Relaxed structures: TaWMo2P4

In TaWMo2P4, every W atom was replaced by Nb or Re. Each began in the structure of TaWMo2P4, and the atoms and the lattice relaxed within its symmetry.

TaNbMo2P4 (Pmm2), relaxed in PBE (VASP):
{"group": "Pmm2", "cell": {"a": 3.254, "b": 3.288, "c": 11.402}, "sites": [["Mo", "1a", 0, 0, 0.9968], ["Mo", "1b", 0, 0.5, 0.7534], ["Nb", "1b", 0, 0.5, 0.2449], ["P", "1c", 0.5, 0, 0.1611], ["P", "1c", 0.5, 0, 0.6733], ["P", "1d", 0.5, 0.5, 0.4154], ["P", "1d", 0.5, 0.5, 0.9174], ["Ta", "1a", 0, 0, 0.5044]]}
